Relaxed structures: SmO

The amount of La in SmO was varied, by putting it in place of one Sm atom in cells of 32, 16 and 8 atoms. In each cell the atoms and the lattice relaxed.

SmO (Fm-3m), spin-polarized, relaxed in PBEsol (VASP):
{"group": "Fm-3m", "cell": {"a": 4.944}, "sites": [["O", "4b", 0, 0, 0.5], ["Sm", "4a", 0, 0, 0]]}

La substituting for Sm in SmO (Fm-3m), 25% La, spin-polarized, relaxed in PBEsol (VASP):
{"group": "Pm-3m", "cell": {"a": 4.986}, "sites": [["La", "1a", 0, 0, 0], ["O", "1b", 0.5, 0.5, 0.5], ["O", "3d", 0, 0, 0.5], ["Sm", "3c", 0, 0.5, 0.5]]}
